Relaxed structures: TiSeTe

In a sheet of TiSeTe, a fraction x of the Ti atoms was replaced by W. Every composition used one cell of 9 atoms with 3 of these sites, and the atoms and the in-plane lattice relaxed.

A sheet of Ti2WSe3Te3, relaxed in PBEsol:
9
Lattice="0 6.0462 0 -5.2362 -3.0231 0 0 0 16.4054" pbc="T T F"
Se -3.537 -1.989 6.487
Se -1.699 1.034 6.487
Se 0 3.978 6.487
Ti -1.745 -1.008 7.958
Ti -3.491 2.015 7.958
W 0 2.015 8.093
Te -3.491 -2.016 9.899
Te -1.746 1.008 9.899
Te 0 4.031 9.899

A sheet of TiW2Se3Te3, relaxed in PBEsol:
9
Lattice="0 5.9793 0 -5.1783 -2.9897 0 0 0 16.4288" pbc="T T F"
Se -3.479 -2.009 6.48
Se -5.152 0.981 6.48
Se -1.726 1.027 6.48
Ti -1.726 -0.997 8.007
W -3.452 1.993 8.054
W 0 1.993 8.054
Te -3.457 -1.996 9.904
Te -5.174 0.994 9.904
Te -1.726 1.002 9.904
